Relaxed structures: TaMoCuAl8

One point defect at a time was put into TaMoCuAl8: Al vacancy (next to 8 Al, 2 Mo and 2 Ta); Cu-on-Al antisite (next to 7 Al, 3 Cu and 2 Mo); Mo-on-Al antisite (next to 7 Al, 3 Cu and 2 Mo). The perfect cell has 33 atoms. Its lattice was held, and the atoms relaxed.

TaMoCuAl8 (Cm), relaxed in r2SCAN:
{"group": "Cm", "cell": {"a": 9.3, "b": 3.697, "c": 10.107, "beta": 106.15}, "sites": [["Al", "2a", 0.0259, 0.5, 0.8153], ["Al", "2a", 0.154, 0.5, 0.4574], ["Al", "2a", 0.1904, 0, 0.2762], ["Al", "2a", 0.2132, 0.5, 0.0907], ["Al", "2a", 0.2474, 0, 0.9089], ["Al", "2a", 0.3, 0.5, 0.7302], ["Al", "2a", 0.3997, 0, 0.5482], ["Al", "2a", 0.4495, 0, 0.1841], ["Cu", "2a", 0.1179, 0, 0.6289], ["Mo", "2a", 0.4232, 0.5, 0.3569], ["Ta", "2a", 0.4788, 0.5, 0.0032]]}

TaMoCuAl8 (Cm), relaxed in PBEsol:
{"group": "Cm", "cell": {"a": 9.3, "b": 3.692, "c": 10.102, "beta": 106.24}, "sites": [["Al", "2a", 0.0245, 0.5, 0.8155], ["Al", "2a", 0.1549, 0.5, 0.4572], ["Al", "2a", 0.1907, 0, 0.2764], ["Al", "2a", 0.2131, 0.5, 0.0911], ["Al", "2a", 0.2464, 0, 0.9091], ["Al", "2a", 0.299, 0.5, 0.7305], ["Al", "2a", 0.4017, 0, 0.5484], ["Al", "2a", 0.4497, 0, 0.1844], ["Cu", "2a", 0.1181, 0, 0.6273], ["Mo", "2a", 0.4236, 0.5, 0.3571], ["Ta", "2a", 0.4782, 0.5, 0.0032]]}

TaMoCuAl8 (Cm), relaxed in r2SCAN+SOC:
{"group": "Cm", "cell": {"a": 9.297, "b": 3.697, "c": 10.106, "beta": 106.15}, "sites": [["Al", "2a", 0.0259, 0.5, 0.8152], ["Al", "2a", 0.1539, 0.5, 0.4574], ["Al", "2a", 0.1903, 0, 0.2762], ["Al", "2a", 0.2134, 0.5, 0.0907], ["Al", "2a", 0.2475, 0, 0.9089], ["Al", "2a", 0.3, 0.5, 0.7302], ["Al", "2a", 0.3995, 0, 0.5483], ["Al", "2a", 0.4496, 0, 0.1841], ["Cu", "2a", 0.1178, 0, 0.629], ["Mo", "2a", 0.4231, 0.5, 0.3569], ["Ta", "2a", 0.4789, 0.5, 0.0031]]}

A neutral Al vacancy (next to 8 Al, 2 Mo and 2 Ta) in TaMoCuAl8 (Cm), 33-atom cell, relaxed in r2SCAN:
32
Lattice="4.6454 -5.5455 -0.2089 -4.6454 -5.5455 0.2089 2.3726 0 -9.8247" pbc="T T T"
Ta 2.535 -7.397 -9.814
Ta 2.535 -3.694 -9.814
Al 4.416 -5.545 -9.104
Al -0.18 -7.4 -8.852
Al -0.18 -3.69 -8.852
Al 1.644 -9.283 -8.001
Al 1.657 -5.545 -7.996
Al 1.644 -1.808 -8.001
Al 3.529 -7.394 -7.257
Al 3.529 -3.697 -7.257
Al -1.102 -5.545 -7.042
Cu 5.091 -5.545 -6.379
Cu 0.425 -7.389 -6.155
Cu 0.425 -3.702 -6.155
Al 2.295 -9.274 -5.402
Al 2.283 -5.545 -5.391
Al 2.295 -1.817 -5.402
Al -0.303 -9.24 -4.4
Al -0.303 -1.851 -4.4
Al -0.229 -5.545 -4.34
Mo 1.612 -7.426 -3.594
Mo 1.612 -3.665 -3.594
Mo -3.053 -5.545 -3.319
Al 3.486 -5.545 -2.847
Al -1.051 -7.361 -2.604
Al -1.051 -3.729 -2.604
Al 0.906 -9.204 -1.831
Al 0.906 -1.887 -1.831
Al 2.815 -7.361 -1.049
Al 2.815 -3.73 -1.049
Al -1.748 -5.545 -0.799
Ta -4.467 -5.545 0.155

A neutral Al vacancy (next to 8 Al, 2 Mo and 2 Ta) in TaMoCuAl8 (Cm), 33-atom cell, relaxed in PBEsol:
32
Lattice="4.6451 -5.5384 -0.2121 -4.6451 -5.5384 0.2121 2.3796 0 -9.8181" pbc="T T T"
Ta 2.552 -7.389 -9.815
Ta 2.552 -3.687 -9.815
Al 4.435 -5.538 -9.11
Al -0.158 -7.391 -8.847
Al -0.158 -3.686 -8.847
Al 1.669 -9.267 -8
Al 1.682 -5.538 -7.996
Al 1.669 -1.81 -8
Al 3.554 -7.383 -7.26
Al 3.554 -3.694 -7.26
Al -1.079 -5.538 -7.038
Cu 5.094 -5.538 -6.362
Cu 0.412 -7.381 -6.121
Cu 0.412 -3.696 -6.121
Al 2.279 -9.256 -5.399
Al 2.258 -5.538 -5.391
Al 2.279 -1.821 -5.399
Al -0.314 -9.232 -4.395
Al -0.314 -1.845 -4.395
Al -0.238 -5.538 -4.324
Mo 1.605 -7.414 -3.587
Mo 1.605 -3.662 -3.587
Mo -3.057 -5.538 -3.315
Al 3.476 -5.538 -2.85
Al -1.049 -7.352 -2.6
Al -1.049 -3.724 -2.6
Al 0.905 -9.198 -1.833
Al 0.905 -1.878 -1.833
Al 2.813 -7.349 -1.059
Al 2.813 -3.728 -1.059
Al -1.739 -5.538 -0.804
Ta -4.458 -5.538 0.157

A neutral Al vacancy (next to 8 Al, 2 Mo and 2 Ta) in TaMoCuAl8 (Cm), 33-atom cell, relaxed in r2SCAN+SOC:
32
Lattice="4.6438 -5.5457 -0.2087 -4.6438 -5.5457 0.2087 2.3716 0 -9.8239" pbc="T T T"
Ta 2.533 -7.398 -9.814
Ta 2.533 -3.693 -9.814
Al 4.413 -5.546 -9.101
Al -0.18 -7.401 -8.85
Al -0.18 -3.69 -8.85
Al 1.642 -9.284 -7.999
Al 1.655 -5.546 -7.995
Al 1.642 -1.807 -7.999
Al 3.526 -7.395 -7.254
Al 3.526 -3.696 -7.254
Al -1.1 -5.546 -7.041
Cu 5.088 -5.546 -6.379
Cu 0.426 -7.389 -6.155
Cu 0.426 -3.702 -6.155
Al 2.294 -9.275 -5.402
Al 2.283 -5.546 -5.391
Al 2.294 -1.816 -5.402
Al -0.303 -9.24 -4.4
Al -0.303 -1.851 -4.4
Al -0.229 -5.546 -4.341
Mo 1.612 -7.426 -3.595
Mo 1.612 -3.665 -3.595
Mo -3.052 -5.546 -3.319
Al 3.485 -5.546 -2.847
Al -1.05 -7.361 -2.604
Al -1.05 -3.73 -2.604
Al 0.905 -9.204 -1.831
Al 0.905 -1.887 -1.831
Al 2.814 -7.36 -1.05
Al 2.814 -3.732 -1.05
Al -1.747 -5.546 -0.8
Ta -4.465 -5.546 0.155

A neutral Cu-on-Al antisite (next to 7 Al, 3 Cu and 2 Mo) in TaMoCuAl8 (Cm), 33-atom cell, relaxed in r2SCAN:
33
Lattice="4.6454 -5.5455 -0.2089 -4.6454 -5.5455 0.2089 2.3726 0 -9.8247" pbc="T T T"
Al 4.453 -5.545 -9.044
Al -0.178 -7.405 -8.823
Al -0.178 -3.686 -8.823
Al 1.657 -9.284 -7.977
Al 1.657 -1.807 -7.977
Al 1.646 -5.545 -7.928
Al 3.491 -7.372 -7.207
Al 3.491 -3.719 -7.207
Al -1.062 -5.545 -7.048
Cu 5.063 -5.545 -6.366
Cu 0.478 -7.425 -6.18
Cu 0.478 -3.666 -6.18
Cu 2.45 -5.545 -5.509
Al 2.266 -9.316 -5.402
Al 2.266 -1.775 -5.402
Al -0.137 -5.545 -4.494
Al -0.348 -9.256 -4.419
Al -0.348 -1.835 -4.419
Mo 1.579 -7.439 -3.536
Mo 1.579 -3.652 -3.536
Mo -3.105 -5.545 -3.309
Al 3.493 -5.545 -2.881
Al -1.105 -7.36 -2.656
Al -1.105 -3.731 -2.656
Al 0.877 -9.244 -1.826
Al 0.898 -5.545 -1.846
Al 0.877 -1.847 -1.826
Al 2.857 -7.398 -1.022
Al 2.857 -3.693 -1.022
Al -1.786 -5.545 -0.788
Ta 0.173 -7.398 -0.016
Ta 0.173 -3.693 -0.016
Ta -4.464 -5.545 0.178

A neutral Cu-on-Al antisite (next to 7 Al, 3 Cu and 2 Mo) in TaMoCuAl8 (Cm), 33-atom cell, relaxed in PBEsol:
33
Lattice="4.6451 -5.5384 -0.2121 -4.6451 -5.5384 0.2121 2.3796 0 -9.8181" pbc="T T T"
Al 4.471 -5.538 -9.043
Al -0.161 -7.395 -8.817
Al -0.161 -3.681 -8.817
Al 1.676 -9.27 -7.974
Al 1.676 -1.807 -7.974
Al 1.661 -5.538 -7.917
Al 3.506 -7.363 -7.207
Al 3.506 -3.713 -7.207
Al -1.048 -5.538 -7.043
Cu 5.047 -5.538 -6.34
Cu 0.487 -7.416 -6.164
Cu 0.487 -3.661 -6.164
Cu 2.439 -5.538 -5.499
Al 2.248 -9.308 -5.398
Al 2.248 -1.768 -5.398
Al -0.118 -5.538 -4.498
Al -0.359 -9.242 -4.414
Al -0.359 -1.835 -4.414
Mo 1.578 -7.434 -3.535
Mo 1.578 -3.643 -3.535
Mo -3.112 -5.538 -3.302
Al 3.488 -5.538 -2.887
Al -1.105 -7.345 -2.659
Al -1.105 -3.732 -2.659
Al 0.874 -9.232 -1.825
Al 0.9 -5.538 -1.848
Al 0.874 -1.845 -1.825
Al 2.86 -7.391 -1.029
Al 2.86 -3.686 -1.029
Al -1.784 -5.538 -0.789
Ta 0.179 -7.387 -0.017
Ta 0.179 -3.69 -0.017
Ta -4.46 -5.538 0.183

A neutral Cu-on-Al antisite (next to 7 Al, 3 Cu and 2 Mo) in TaMoCuAl8 (Cm), 33-atom cell, relaxed in r2SCAN+SOC:
33
Lattice="4.6438 -5.5457 -0.2087 -4.6438 -5.5457 0.2087 2.3716 0 -9.8239" pbc="T T T"
Al 4.451 -5.546 -9.043
Al -0.179 -7.405 -8.822
Al -0.179 -3.686 -8.822
Al 1.655 -9.284 -7.976
Al 1.655 -1.807 -7.976
Al 1.644 -5.546 -7.927
Al 3.488 -7.372 -7.206
Al 3.488 -3.719 -7.206
Al -1.062 -5.546 -7.047
Cu 5.062 -5.546 -6.367
Cu 0.478 -7.425 -6.18
Cu 0.478 -3.666 -6.18
Cu 2.449 -5.546 -5.509
Al 2.266 -9.316 -5.402
Al 2.266 -1.775 -5.402
Al -0.136 -5.546 -4.494
Al -0.347 -9.256 -4.419
Al -0.347 -1.835 -4.419
Mo 1.58 -7.44 -3.536
Mo 1.58 -3.652 -3.536
Mo -3.103 -5.546 -3.309
Al 3.492 -5.546 -2.881
Al -1.104 -7.361 -2.656
Al -1.104 -3.731 -2.656
Al 0.877 -9.244 -1.825
Al 0.898 -5.546 -1.846
Al 0.877 -1.847 -1.825
Al 2.856 -7.398 -1.022
Al 2.856 -3.693 -1.022
Al -1.785 -5.546 -0.788
Ta 0.172 -7.398 -0.016
Ta 0.172 -3.693 -0.016
Ta -4.463 -5.546 0.178

A neutral Mo-on-Al antisite (next to 7 Al, 3 Cu and 2 Mo) in TaMoCuAl8 (Cm), 33-atom cell, relaxed in r2SCAN:
33
Lattice="4.6454 -5.5455 -0.2089 -4.6454 -5.5455 0.2089 2.3726 0 -9.8247" pbc="T T T"
Al 4.449 -5.545 -9.061
Al -0.166 -7.398 -8.809
Al -0.166 -3.692 -8.809
Al 1.651 -9.275 -8.007
Al 1.651 -1.816 -8.007
Al 1.678 -5.545 -7.905
Al 3.48 -7.357 -7.212
Al 3.48 -3.734 -7.212
Al -1.051 -5.545 -7.068
Cu 5.115 -5.545 -6.389
Cu 0.448 -7.394 -6.169
Cu 0.448 -3.697 -6.169
Al 2.274 -9.295 -5.442
Al 2.274 -1.796 -5.442
Mo 2.428 -5.545 -5.336
Al -0.274 -5.545 -4.472
Al -0.325 -9.227 -4.439
Al -0.325 -1.864 -4.439
Mo 1.568 -7.449 -3.553
Mo 1.568 -3.642 -3.553
Mo -3.082 -5.545 -3.339
Al 3.518 -5.545 -2.828
Al -1.104 -7.375 -2.631
Al -1.104 -3.716 -2.631
Al 0.901 -5.545 -1.85
Al 0.89 -9.249 -1.829
Al 0.89 -1.842 -1.829
Al 2.853 -7.41 -1.013
Al 2.853 -3.681 -1.013
Al -1.771 -5.545 -0.778
Ta 0.181 -7.406 -0.039
Ta 0.181 -3.685 -0.039
Ta -4.467 -5.545 0.15

A neutral Mo-on-Al antisite (next to 7 Al, 3 Cu and 2 Mo) in TaMoCuAl8 (Cm), 33-atom cell, relaxed in PBEsol:
33
Lattice="4.6451 -5.5384 -0.2121 -4.6451 -5.5384 0.2121 2.3796 0 -9.8181" pbc="T T T"
Al 4.462 -5.538 -9.055
Al -0.151 -7.392 -8.803
Al -0.151 -3.685 -8.803
Al 1.665 -9.27 -8.003
Al 1.665 -1.807 -8.003
Al 1.687 -5.538 -7.895
Al 3.484 -7.349 -7.204
Al 3.484 -3.728 -7.204
Al -1.036 -5.538 -7.068
Cu 5.072 -5.538 -6.342
Cu 0.458 -7.388 -6.16
Cu 0.458 -3.689 -6.16
Al 2.256 -9.305 -5.442
Al 2.256 -1.772 -5.442
Mo 2.4 -5.538 -5.312
Al -0.263 -5.538 -4.47
Al -0.333 -9.218 -4.432
Al -0.333 -1.859 -4.432
Mo 1.577 -7.448 -3.569
Mo 1.577 -3.628 -3.569
Mo -3.074 -5.538 -3.326
Al 3.523 -5.538 -2.833
Al -1.097 -7.363 -2.633
Al -1.097 -3.714 -2.633
Al 0.911 -5.538 -1.861
Al 0.893 -9.236 -1.832
Al 0.893 -1.841 -1.832
Al 2.857 -7.4 -1.019
Al 2.857 -3.676 -1.019
Al -1.766 -5.538 -0.779
Ta 0.188 -7.395 -0.038
Ta 0.188 -3.682 -0.038
Ta -4.462 -5.538 0.151

A neutral Mo-on-Al antisite (next to 7 Al, 3 Cu and 2 Mo) in TaMoCuAl8 (Cm), 33-atom cell, relaxed in r2SCAN+SOC:
33
Lattice="4.6438 -5.5457 -0.2087 -4.6438 -5.5457 0.2087 2.3716 0 -9.8239" pbc="T T T"
Al 4.447 -5.546 -9.06
Al -0.167 -7.399 -8.808
Al -0.167 -3.693 -8.808
Al 1.649 -9.275 -8.005
Al 1.649 -1.816 -8.005
Al 1.676 -5.546 -7.905
Al 3.478 -7.357 -7.211
Al 3.478 -3.734 -7.211
Al -1.052 -5.546 -7.067
Cu 5.115 -5.546 -6.389
Cu 0.448 -7.395 -6.168
Cu 0.448 -3.697 -6.168
Al 2.275 -9.294 -5.442
Al 2.275 -1.797 -5.442
Mo 2.428 -5.546 -5.338
Al -0.273 -5.546 -4.471
Al -0.324 -9.227 -4.439
Al -0.324 -1.864 -4.439
Mo 1.568 -7.449 -3.552
Mo 1.568 -3.642 -3.552
Mo -3.079 -5.546 -3.339
Al 3.517 -5.546 -2.829
Al -1.103 -7.375 -2.631
Al -1.103 -3.716 -2.631
Al 0.89 -9.25 -1.829
Al 0.9 -5.546 -1.85
Al 0.89 -1.842 -1.829
Al 2.851 -7.41 -1.013
Al 2.851 -3.681 -1.013
Al -1.771 -5.546 -0.778
Ta 0.181 -7.406 -0.039
Ta 0.181 -3.685 -0.039
Ta -4.466 -5.546 0.151
